Relaxed structures: Zr6FeAs2

In Zr6FeAs2, a fraction x of the Zr atoms was replaced by Hf. Every composition used one cell of 9 atoms with 6 of these sites, and the atoms and the lattice relaxed.

Zr6FeAs2 (P-62m), relaxed in PBEsol (our DFT code):
{"group": "P-62m", "cell": {"a": 7.441, "c": 3.513}, "sites": [["As", "2d", "1/3", "2/3", 0.5], ["Fe", "1a", 0, 0, 0], ["Zr", "3f", 0, 0.4145, 0], ["Zr", "3g", 0, 0.7525, 0.5]]}

Zr6FeAs2 (P-62m), relaxed in vdW-DF-cx (VASP):
{"group": "P-62m", "cell": {"a": 7.467, "c": 3.518}, "sites": [["As", "2d", "1/3", "2/3", 0.5], ["Fe", "1a", 0, 0, 0], ["Zr", "3f", 0, 0.4139, 0], ["Zr", "3g", 0, 0.7526, 0.5]]}

Zr6FeAs2 (P-62m), relaxed in mBEEF (VASP):
{"group": "P-62m", "cell": {"a": 7.482, "c": 3.527}, "sites": [["As", "2d", "1/3", "2/3", 0.5], ["Fe", "1a", 0, 0, 0], ["Zr", "3f", 0, 0.4158, 0], ["Zr", "3g", 0, 0.7535, 0.5]]}

Zr6FeAs2 (P-62m), relaxed in r2SCAN+rVV10 (our DFT code):
{"group": "P-62m", "cell": {"a": 7.493, "c": 3.548}, "sites": [["As", "2d", "1/3", "2/3", 0.5], ["Fe", "1a", 0, 0, 0], ["Zr", "3f", 0, 0.4136, 0], ["Zr", "3g", 0, 0.7536, 0.5]]}

Zr6FeAs2 (P-62m), relaxed in HSE06 (our DFT code):
{"group": "P-62m", "cell": {"a": 7.543, "c": 3.503}, "sites": [["As", "2d", "1/3", "2/3", 0.5], ["Fe", "1a", 0, 0, 0], ["Zr", "3f", 0, 0.4126, 0], ["Zr", "3g", 0, 0.7539, 0.5]]}

HfZr5FeAs2 (Amm2), relaxed in PBEsol (our DFT code):
{"group": "Amm2", "cell": {"a": 3.503, "b": 12.909, "c": 7.415}, "sites": [["As", "4e", 0.5, 0.1656, 0.4993], ["Fe", "2a", 0, 0, 0.0077], ["Hf", "2a", 0, 0, 0.4103], ["Zr", "2b", 0.5, 0, 0.7525], ["Zr", "4d", 0, 0.2069, 0.792], ["Zr", "4e", 0.5, 0.1244, 0.1234]]}

Hf4Zr2FeAs2 (Amm2), relaxed in PBEsol (our DFT code):
{"group": "Amm2", "cell": {"a": 3.463, "b": 12.844, "c": 7.429}, "sites": [["As", "4e", 0.5, 0.1659, 0.5002], ["Fe", "2a", 0, 0, 0.9998], ["Hf", "2a", 0, 0, 0.4102], ["Hf", "2b", 0.5, 0, 0.7516], ["Hf", "4d", 0, 0.2047, 0.795], ["Zr", "4e", 0.5, 0.1249, 0.124]]}

Hf4Zr2FeAs2 (Amm2), relaxed in vdW-DF-cx (VASP):
{"group": "Amm2", "cell": {"a": 3.465, "b": 12.879, "c": 7.45}, "sites": [["As", "4e", 0.5, 0.1659, 0.5003], ["Fe", "2a", 0, 0, 0.9988], ["Hf", "2a", 0, 0, 0.4097], ["Hf", "2b", 0.5, 0, 0.7518], ["Hf", "4d", 0, 0.2044, 0.7954], ["Zr", "4e", 0.5, 0.1249, 0.1241]]}

Hf4Zr2FeAs2 (Amm2), relaxed in mBEEF (VASP):
{"group": "Amm2", "cell": {"a": 3.448, "b": 12.87, "c": 7.44}, "sites": [["As", "4e", 0.5, 0.166, 0.5007], ["Fe", "2a", 0, 0, 0.9962], ["Hf", "2a", 0, 0, 0.4135], ["Hf", "2b", 0.5, 0, 0.7519], ["Hf", "4d", 0, 0.2052, 0.7943], ["Zr", "4e", 0.5, 0.1248, 0.1242]]}

Hf4Zr2FeAs2 (Amm2), relaxed in r2SCAN+rVV10 (our DFT code):
{"group": "Amm2", "cell": {"a": 3.486, "b": 12.907, "c": 7.47}, "sites": [["As", "4e", 0.5, 0.1658, 0.5004], ["Fe", "2a", 0, 0, 0.9987], ["Hf", "2a", 0, 0, 0.4101], ["Hf", "2b", 0.5, 0, 0.7524], ["Hf", "4d", 0, 0.2043, 0.7953], ["Zr", "4e", 0.5, 0.1245, 0.1237]]}

Hf4Zr2FeAs2 (Amm2), relaxed in HSE06 (our DFT code):
{"group": "Amm2", "cell": {"a": 3.476, "b": 13.008, "c": 7.515}, "sites": [["As", "4e", 0.5, 0.166, 0.5001], ["Fe", "2a", 0, 0, 0], ["Hf", "2a", 0, 0, 0.4092], ["Hf", "2b", 0.5, 0, 0.7538], ["Hf", "4d", 0, 0.2046, 0.7953], ["Zr", "4e", 0.5, 0.124, 0.1231]]}

Hf5ZrFeAs2 (Amm2), relaxed in PBEsol (our DFT code):
{"group": "Amm2", "cell": {"a": 3.457, "b": 12.843, "c": 7.405}, "sites": [["As", "4e", 0.5, 0.1674, 0.5001], ["Fe", "2a", 0, 0, 0], ["Hf", "2a", 0, 0, 0.5912], ["Hf", "4d", 0, 0.2048, 0.2044], ["Hf", "4e", 0.5, 0.1238, 0.8752], ["Zr", "2b", 0.5, 0, 0.2493]]}

Hf6FeAs2 (P-62m), relaxed in PBEsol (our DFT code):
{"group": "P-62m", "cell": {"a": 7.398, "c": 3.452}, "sites": [["As", "2d", "1/3", "2/3", 0.5], ["Fe", "1a", 0, 0, 0], ["Hf", "3f", 0, 0.4087, 0], ["Hf", "3g", 0, 0.7519, 0.5]]}

Hf6FeAs2 (P-62m), relaxed in mBEEF (VASP):
{"group": "P-62m", "cell": {"a": 7.392, "c": 3.425}, "sites": [["As", "2d", "1/3", "2/3", 0.5], ["Fe", "1a", 0, 0, 0], ["Hf", "3f", 0, 0.4109, 0], ["Hf", "3g", 0, 0.7525, 0.5]]}

Hf6FeAs2 (P-62m), relaxed in r2SCAN+rVV10 (our DFT code):
{"group": "P-62m", "cell": {"a": 7.426, "c": 3.473}, "sites": [["As", "2d", "1/3", "2/3", 0.5], ["Fe", "1a", 0, 0, 0], ["Hf", "3f", 0, 0.4084, 0], ["Hf", "3g", 0, 0.7528, 0.5]]}
